GdSc2ZnN (P4/mmm)

GdSc2ZnN was derived from YSc2ZnN (P4/mmm) by replacing Y by Gd.

How was it computed?
The geometry is from PBEsol (VASP, 520 eV cutoff) under symmetry constraints. Values from the hybrid HSE06 (our DFT code) follow a separate relaxation.

Computing times, on virtual CPUs of a shared AMD EPYC server
Method | k-points | One run
PBEsol (VASP) | 8×8×8 | not given
mBEEF (VASP) | 8×8×8 | not given
r2SCAN (our DFT code) | 8×8×8 | 46 s on 1 CPU
HISS (our DFT code) | 7×7×7 | 66 s on 6 CPUs
HSE06 (our DFT code) | 7×7×7 | 36 s on 6 CPUs
One run is the wall time to compute the 5-atom cell from scratch, at fixed geometry with those k-points, plus any analysis of its bands, orbitals and charges, which differs between methods.

A machine-learned potential finds that this structure, once disturbed, distorts and gains at least 21 meV per atom. PBEsol: Without U the 4f levels lie too near the Fermi level. HSE06: An open 4f shell can settle in one of several states, which need not be the lowest. HSE06 tends to make a metal's bands too wide and its moments too large, so a GGA is often nearer to measurement. Bulk GdSc2ZnN was computed with parallel spins. At its relaxed geometry under PBEsol, one antiparallel start ends within 15 meV per magnetic atom, so the true order is left open.

Where are the atoms?
The crystal is tetragonal (P4/mmm). Its primitive cell in fractional coordinates:
a, b, c = 4.387, 4.387, 4.737 Å; α, β, γ = 90°, 90°, 90°
N 0 0 0.5
Sc 0 0.5 0.5
Sc 0.5 0 0.5
Zn 0.5 0.5 0
Gd 0 0 0

What is known of its stability?
At 0 K, PBEsol in our DFT code finds no imaginary vibration at the zone centre, though the machine-learned potential MACE-MPA-0 finds it unstable, with imaginary vibration in a supercell of 40 atoms (down to 82i cm⁻¹).

What does the calculation predict?
Property | Method and value
Formation energy (eV/atom) | PBEsol gives −0.937, HSE06 gives −0.913
Spin moment per atom (μB) | PBEsol gives 1.49, HSE06 gives 1.46
Volume per atom (Å³) | PBEsol gives 18.23, HSE06 gives 18.89
Bulk modulus (GPa) | HSE06 gives 98

It has no band gap in PBEsol. It has none in HISS or HSE06 either.